Relaxed structures: CsHS2O7

In CsHS2O7, one O atom in 28 (site 7 of 7) was replaced by N, F or P. All runs used one cell of 44 atoms, in which the atoms and the lattice relaxed.

CsHS2O7 (P-1), relaxed in HSE06:
{"group": "P-1", "cell": {"a": 5.502, "b": 8.157, "c": 9.056, "alpha": 93.08, "beta": 102.22, "gamma": 106.55}, "sites": [["Cs", "2i", 0.1903, 0.3048, 0.1367], ["H", "2i", 0.1772, 0.8851, 0.3333], ["O", "2i", 0.0883, 0.8554, 0.4196], ["O", "2i", 0.1645, 0.4065, 0.7507], ["O", "2i", 0.1877, 0.3711, 0.4822], ["O", "2i", 0.2471, 0.0425, 0.8561], ["O", "2i", 0.355, 0.9505, 0.223], ["O", "2i", 0.3765, 0.7022, 0.0728], ["O", "2i", 0.3895, 0.2175, 0.6572], ["S", "2i", 0.1565, 0.2999, 0.6187], ["S", "2i", 0.4821, 0.1455, 0.8219]]}

CsHS2O7 (P-1), relaxed in PBEsol:
{"group": "P-1", "cell": {"a": 5.445, "b": 8.05, "c": 8.845, "alpha": 93.15, "beta": 102.27, "gamma": 106.75}, "sites": [["Cs", "2i", 0.1949, 0.3083, 0.1347], ["H", "2i", 0.1873, 0.8889, 0.3313], ["O", "2i", 0.0936, 0.8553, 0.4229], ["O", "2i", 0.1664, 0.4092, 0.7593], ["O", "2i", 0.1884, 0.3819, 0.4804], ["O", "2i", 0.2446, 0.037, 0.8574], ["O", "2i", 0.3483, 0.9543, 0.2233], ["O", "2i", 0.3693, 0.7012, 0.0652], ["O", "2i", 0.396, 0.22, 0.6543], ["S", "2i", 0.1543, 0.3039, 0.619], ["S", "2i", 0.4849, 0.1443, 0.8236]]}

CsHS2O7 (P-1), relaxed in r2SCAN:
{"group": "P-1", "cell": {"a": 5.421, "b": 7.992, "c": 8.818, "alpha": 93.78, "beta": 103.44, "gamma": 106.06}, "sites": [["Cs", "2i", 0.2019, 0.3122, 0.1369], ["H", "2i", 0.186, 0.8907, 0.3447], ["O", "2i", 0.1008, 0.8544, 0.4333], ["O", "2i", 0.1559, 0.4045, 0.7608], ["O", "2i", 0.1833, 0.388, 0.4834], ["O", "2i", 0.2393, 0.0319, 0.8494], ["O", "2i", 0.3528, 0.9591, 0.2275], ["O", "2i", 0.3735, 0.7084, 0.0634], ["O", "2i", 0.3898, 0.22, 0.6528], ["S", "2i", 0.1497, 0.3049, 0.618], ["S", "2i", 0.4816, 0.1382, 0.8214]]}

CsHS2O7 (P-1), relaxed in r2SCAN+rVV10:
{"group": "P-1", "cell": {"a": 5.362, "b": 7.823, "c": 8.565, "alpha": 94.06, "beta": 103.67, "gamma": 106.16}, "sites": [["Cs", "2i", 0.2076, 0.313, 0.1339], ["H", "2i", 0.1912, 0.8917, 0.3612], ["O", "2i", 0.1044, 0.8466, 0.4504], ["O", "2i", 0.158, 0.4058, 0.7643], ["O", "2i", 0.1952, 0.4089, 0.4813], ["O", "2i", 0.2347, 0.0242, 0.8394], ["O", "2i", 0.3543, 0.9662, 0.2414], ["O", "2i", 0.3687, 0.7128, 0.0648], ["O", "2i", 0.3909, 0.2223, 0.6427], ["S", "2i", 0.1525, 0.3133, 0.6124], ["S", "2i", 0.4811, 0.1332, 0.8127]]}

N substituting for O (site 7 of 7) in CsHS2O7 (P-1), 1 in 28, spin-polarized, relaxed in HSE06:
44
Lattice="-3.2445 -7.7935 0.0383 3.6381 -1.2477 8.9594 -10.9298 0.0153 0.0113" pbc="T T T"
O -8.299 -2.438 0.634
O -2.822 -2.443 0.652
Cs -3.167 -5.575 1.278
O -6.943 -0.527 1.254
O -1.465 -0.533 1.267
Cs -8.654 -5.576 1.369
S -8.071 -1.357 1.553
S -2.594 -1.36 1.569
O -9.271 -0.639 1.939
O -3.794 -0.644 1.953
O -5.856 -3.479 2.245
O -11.31 -3.478 2.289
H -4.835 -1.264 2.93
H 0.633 -1.264 2.919
O -7.727 -2.091 3.008
O -2.249 -2.093 3.025
S -6.328 -2.758 3.381
S -0.85 -2.756 3.404
O -5.423 -1.572 3.693
O 0.059 -1.566 3.695
O -4.03 -5.674 4.275
O -9.39 -5.585 4.441
O -6.607 -3.429 4.595
O -1.125 -3.41 4.628
O -10.569 -7.455 5.329
O -5.074 -7.507 5.348
S -9.665 -6.272 5.649
S -4.257 -6.237 5.556
O -8.264 -6.943 6.008
H -11.18 -7.755 6.079
H -5.651 -7.805 6.126
N -2.762 -6.66 6.109
O -4.8 -5.43 6.609
O 0.798 -5.576 6.782
O -1.315 -8.402 6.999
O -6.722 -8.412 7.066
S -2.5 -7.669 7.425
S -7.914 -7.687 7.457
O -3.635 -8.511 7.684
Cs -7.356 -3.456 7.683
Cs -1.851 -3.484 7.705
O -9.047 -8.51 7.76
O -7.673 -6.609 8.378
O -2.24 -6.682 8.453

N substituting for O (site 7 of 7) in CsHS2O7 (P-1), 1 in 28, spin-polarized, relaxed in PBEsol:
44
Lattice="-3.1795 -7.6738 0.0616 3.5846 -1.2644 8.745 -10.8037 0.0534 0.0287" pbc="T T T"
O -8.218 -2.373 0.561
O -2.808 -2.38 0.574
O -6.845 -0.454 1.222
O -1.431 -0.465 1.234
Cs -3.062 -5.444 1.268
Cs -8.511 -5.433 1.359
S -7.982 -1.3 1.51
S -2.569 -1.307 1.524
O -9.198 -0.57 1.902
O -3.784 -0.578 1.921
O -5.751 -3.413 2.133
O -11.155 -3.396 2.184
H 0.691 -1.211 2.828
H -4.716 -1.183 2.854
O -7.661 -2.062 2.969
O -2.246 -2.073 2.982
S -6.213 -2.721 3.312
S -0.803 -2.737 3.326
O -5.325 -1.521 3.645
O 0.099 -1.541 3.636
O -3.98 -5.545 4.183
O -9.304 -5.404 4.353
O -6.49 -3.438 4.517
O -1.076 -3.437 4.543
O -5.025 -7.428 5.227
O -10.477 -7.325 5.204
S -4.208 -6.153 5.463
S -9.579 -6.138 5.549
O -8.134 -6.814 5.871
H -11.11 -7.661 5.982
H -5.638 -7.746 6.025
N -2.712 -6.551 6.014
O -4.775 -5.351 6.536
O 0.777 -5.51 6.71
O -1.262 -8.34 6.834
O -6.607 -8.335 6.922
S -7.807 -7.588 7.324
S -2.457 -7.591 7.286
Cs -1.86 -3.495 7.545
Cs -7.306 -3.437 7.534
O -3.59 -8.452 7.565
O -8.954 -8.418 7.62
O -7.547 -6.52 8.273
O -2.157 -6.628 8.354

N substituting for O (site 7 of 7) in CsHS2O7 (P-1), 1 in 28, spin-polarized, relaxed in r2SCAN:
44
Lattice="-3.1863 -7.6871 0.162 3.4191 -1.311 8.5377 -10.7799 0.0351 0.2198" pbc="T T T"
O -2.819 -2.33 0.609
O -8.228 -2.308 0.695
Cs -3.046 -5.428 1.338
O -1.463 -0.432 1.31
O -6.852 -0.427 1.406
Cs -8.441 -5.429 1.492
S -2.597 -1.275 1.569
S -7.996 -1.26 1.66
O -3.805 -0.58 1.988
O -9.195 -0.549 2.079
O -5.765 -3.386 2.209
O -11.112 -3.343 2.367
H 0.622 -1.187 2.899
O -2.252 -2.09 3.009
H -4.78 -1.214 3.015
O -7.662 -2.079 3.096
S -0.815 -2.727 3.33
S -6.236 -2.751 3.405
O 0.065 -1.521 3.683
O -5.335 -1.572 3.788
O -4.199 -5.554 4.195
O -9.437 -5.457 4.459
O -1.059 -3.467 4.519
O -6.497 -3.51 4.578
O -5.212 -7.473 5.176
O -10.582 -7.406 5.251
S -4.373 -6.217 5.444
S -9.696 -6.218 5.632
O -8.264 -6.879 5.946
N -2.85 -6.696 5.881
H -11.163 -7.756 6.013
H -5.745 -7.81 5.976
O 0.608 -5.616 6.605
O -4.874 -5.489 6.583
O -1.382 -8.443 6.764
O -6.737 -8.411 6.978
S -2.576 -7.712 7.19
S -7.933 -7.688 7.386
O -3.709 -8.562 7.465
Cs -2.071 -3.557 7.473
Cs -7.492 -3.519 7.555
O -9.08 -8.513 7.651
O -2.312 -6.714 8.22
O -7.692 -6.634 8.342

N substituting for O (site 7 of 7) in CsHS2O7 (P-1), 1 in 28, spin-polarized, relaxed in r2SCAN+rVV10:
44
Lattice="-3.1222 -7.5597 0.2097 3.3085 -1.3307 8.245 -10.6453 0.0691 0.3044" pbc="T T T"
O -2.814 -2.248 0.586
O -8.145 -2.206 0.726
Cs -2.95 -5.309 1.343
O -1.444 -0.381 1.342
Cs -8.266 -5.296 1.508
O -6.76 -0.35 1.484
S -2.584 -1.223 1.576
S -7.909 -1.183 1.716
O -3.787 -0.532 2.018
O -5.682 -3.307 2.185
O -9.106 -0.476 2.15
O -10.952 -3.249 2.372
H 0.617 -1.152 2.891
O -2.243 -2.093 2.983
O -7.583 -2.044 3.126
H -4.715 -1.165 3.064
S -0.796 -2.722 3.277
S -6.154 -2.722 3.408
O 0.071 -1.52 3.673
O -5.253 -1.56 3.836
O -4.215 -5.385 4.08
O -9.357 -5.269 4.373
O -1.034 -3.512 4.434
O -6.42 -3.528 4.548
O -5.221 -7.348 4.98
O -10.501 -7.251 5.088
S -4.374 -6.111 5.296
S -9.623 -6.075 5.514
N -2.842 -6.628 5.668
H -5.736 -7.722 5.782
O -8.185 -6.74 5.808
H -11.06 -7.646 5.851
O 0.543 -5.555 6.426
O -1.366 -8.38 6.532
O -4.852 -5.44 6.48
O -6.677 -8.318 6.802
S -2.561 -7.654 6.965
O -3.693 -8.504 7.241
S -7.869 -7.593 7.222
Cs -2.158 -3.543 7.275
Cs -7.501 -3.493 7.406
O -9.025 -8.414 7.461
O -2.294 -6.658 7.998
O -7.622 -6.565 8.205

P substituting for O (site 7 of 7) in CsHS2O7 (P-1), 1 in 28, spin-polarized, relaxed in HSE06:
44
Lattice="-2.949 -7.7735 -0.1465 3.7926 -1.2509 8.8315 -11.2761 0.579 0.0459" pbc="T T T"
O -2.924 -2.383 0.639
O -8.638 -2.075 0.756
Cs -2.905 -5.57 0.902
Cs -8.395 -5.325 1.03
O -1.57 -0.482 1.294
O -7.31 -0.122 1.306
S -2.724 -1.291 1.551
S -8.418 -0.966 1.646
O -3.933 -0.558 1.866
O -9.628 -0.264 2.025
O -0.671 -3.541 2.324
O -6.269 -3.13 2.266
H 0.534 -1.392 2.916
H -5.035 -1.038 2.882
O -2.44 -1.999 3.038
O -8.026 -1.644 3.114
S -1.089 -2.739 3.425
S -6.639 -2.376 3.416
O -5.661 -1.226 3.647
O -0.098 -1.604 3.677
O -4.085 -5.1 3.833
O -9.116 -5.377 4.111
O -1.384 -3.335 4.677
O -6.875 -3.008 4.659
O -4.983 -7.017 4.936
P -2.05 -6.614 5.075
S -4.046 -5.795 5.086
O -10.266 -7.12 5.264
S -9.339 -5.916 5.4
H -5.424 -7.314 5.786
O -7.939 -6.558 5.79
H -10.881 -7.281 6.062
O -4.343 -5.086 6.299
O -9.768 -5.075 6.47
O -0.696 -8.205 7.002
O -6.357 -7.896 6.952
S -1.95 -7.429 7.086
O -3.106 -8.264 7.33
S -7.594 -7.218 7.283
O -8.7 -8.076 7.589
Cs -7.532 -2.913 7.73
Cs -1.981 -3.071 7.77
O -1.83 -6.307 8.003
O -7.431 -6.095 8.166

P substituting for O (site 7 of 7) in CsHS2O7 (P-1), 1 in 28, spin-polarized, relaxed in PBEsol:
44
Lattice="-2.9206 -7.6563 -0.1337 3.719 -1.2278 8.5443 -11.1494 0.5635 0.0823" pbc="T T T"
O -2.921 -2.329 0.592
O -8.569 -2.037 0.697
Cs -2.834 -5.471 0.877
Cs -8.302 -5.22 0.963
O -1.545 -0.418 1.276
O -7.215 -0.08 1.285
S -2.702 -1.245 1.533
S -8.331 -0.939 1.617
O -3.925 -0.501 1.872
O -9.554 -0.216 2.007
O -6.178 -3.09 2.134
O -0.621 -3.476 2.171
H 0.617 -1.327 2.829
H -4.915 -1.001 2.835
O -2.417 -1.982 3.021
O -7.96 -1.644 3.088
S -1.015 -2.727 3.338
S -6.532 -2.389 3.343
O -0.033 -1.584 3.623
O -5.56 -1.238 3.624
O -4.067 -4.899 3.727
O -9.147 -5.17 3.963
O -1.289 -3.398 4.574
O -6.773 -3.091 4.564
O -4.99 -6.886 4.732
P -2.043 -6.504 4.862
S -4.036 -5.675 4.949
O -10.255 -7.003 5.069
S -9.348 -5.783 5.239
H -5.458 -7.222 5.597
O -7.894 -6.422 5.567
H -10.883 -7.224 5.915
O -4.323 -5.024 6.217
O -9.755 -4.989 6.374
O -6.298 -7.803 6.7
O -0.687 -8.168 6.773
S -1.948 -7.356 6.862
O -3.116 -8.195 7.12
S -7.55 -7.122 7.056
O -8.658 -8.003 7.358
Cs -2.003 -3.064 7.565
Cs -7.522 -2.893 7.551
O -1.797 -6.239 7.807
O -7.373 -6.012 7.978

P substituting for O (site 7 of 7) in CsHS2O7 (P-1), 1 in 28, spin-polarized, relaxed in r2SCAN:
44
Lattice="-3.0257 -7.6659 -0.0924 3.6564 -1.1999 8.5133 -11.11 0.395 0.1241" pbc="T T T"
O -2.912 -2.316 0.587
O -8.536 -2.096 0.717
Cs -2.909 -5.49 0.947
Cs -8.353 -5.307 1.032
O -1.571 -0.418 1.321
O -7.205 -0.156 1.354
S -2.723 -1.248 1.539
S -8.323 -1.014 1.648
O -3.946 -0.54 1.887
O -9.542 -0.32 2.043
O -6.162 -3.155 2.139
O -0.607 -3.453 2.158
H 0.521 -1.317 2.884
H -4.982 -1.093 2.922
O -2.432 -2.027 3.015
O -7.95 -1.756 3.109
S -1.04 -2.751 3.328
S -6.546 -2.507 3.357
O -0.078 -1.599 3.657
O -5.57 -1.372 3.696
O -4.205 -4.874 3.814
O -9.277 -5.267 4.048
O -1.302 -3.451 4.539
O -6.792 -3.246 4.544
O -5.12 -6.904 4.708
P -2.181 -6.529 4.896
S -4.175 -5.697 4.993
O -10.326 -7.155 5.086
S -9.454 -5.913 5.301
H -5.535 -7.284 5.542
O -8.006 -6.516 5.625
H -10.898 -7.405 5.904
O -4.49 -5.117 6.277
O -9.906 -5.173 6.444
O -6.407 -7.918 6.725
O -0.823 -8.214 6.78
S -2.076 -7.424 6.881
O -3.244 -8.258 7.104
S -7.652 -7.265 7.099
O -8.758 -8.146 7.364
Cs -2.054 -3.124 7.555
Cs -7.555 -3.045 7.554
O -1.946 -6.321 7.832
O -7.494 -6.177 8.034

P substituting for O (site 7 of 7) in CsHS2O7 (P-1), 1 in 28, spin-polarized, relaxed in r2SCAN+rVV10:
44
Lattice="-3.0978 -7.5299 -0.0318 3.5938 -1.1827 8.2305 -10.9725 0.2278 0.1209" pbc="T T T"
O -2.907 -2.26 0.624
O -8.406 -2.137 0.622
Cs -2.951 -5.375 0.998
Cs -8.362 -5.278 1.05
O -7.079 -0.224 1.343
O -1.563 -0.372 1.383
S -2.695 -1.228 1.61
S -8.204 -1.086 1.589
O -0.508 -3.387 2.009
O -6.062 -3.216 2.015
O -3.912 -0.555 2.041
O -9.431 -0.399 1.983
H 0.581 -1.282 2.848
O -2.332 -2.07 3.037
O -7.871 -1.875 3.029
H -4.923 -1.216 3.02
S -0.916 -2.789 3.245
S -6.487 -2.672 3.27
O 0.031 -1.643 3.63
O -4.173 -4.61 3.821
O -5.513 -1.593 3.756
O -9.434 -5.117 3.934
O -5.226 -6.683 4.437
O -1.124 -3.588 4.403
O -6.81 -3.511 4.369
P -2.295 -6.458 4.745
O -10.396 -7.109 4.853
S -4.247 -5.561 4.899
S -9.558 -5.859 5.139
H -5.647 -7.17 5.216
O -8.088 -6.446 5.386
H -10.904 -7.462 5.681
O -4.606 -5.106 6.222
O -10.001 -5.217 6.345
O -6.465 -7.919 6.354
O -0.913 -8.175 6.572
S -2.169 -7.392 6.705
S -7.698 -7.289 6.803
O -3.333 -8.233 6.924
O -8.799 -8.182 7.046
Cs -7.508 -3.184 7.324
Cs -2.03 -3.174 7.284
O -2.033 -6.308 7.674
O -7.515 -6.255 7.794
